Relaxed structures: HgHfF6

In HgHfF6, every Hf atom was replaced by Ge or Pb. Each began in the structure of HgHfF6, and the atoms and the lattice relaxed within its symmetry.

HgHfF6 (R-3), relaxed in r2SCAN (doubtful: it relaxed to a cell whose proportions differ from the given one's by over 8%):
{"group": "R-3", "cell": {"a": 5.393, "c": 15.488}, "sites": [["F", "18f", 0.0202, 0.311, 0.5757], ["Hf", "3b", 0, 0, 0.5], ["Hg", "3a", 0, 0, 0]]}

HgGeF6 (R-3m), held on the lattice of HgHfF6, relaxed in PBEsol:
{"group": "R-3m", "cell": {"a": 5.866, "c": 14.89}, "sites": [["F", "18h", 0.0391, 0.5195, 0.238], ["Ge", "3b", 0, 0, 0.5], ["Hg", "3a", 0, 0, 0]]}

HgGeF6 (R-3m), held on the lattice of HgHfF6, relaxed in r2SCAN (doubtful: it relaxed to a cell whose proportions differ from the given one's by over 8%):
{"group": "R-3m", "cell": {"a": 5.393, "c": 15.489}, "sites": [["F", "18h", 0.0215, 0.5108, 0.234], ["Ge", "3b", 0, 0, 0.5], ["Hg", "3a", 0, 0, 0]]}
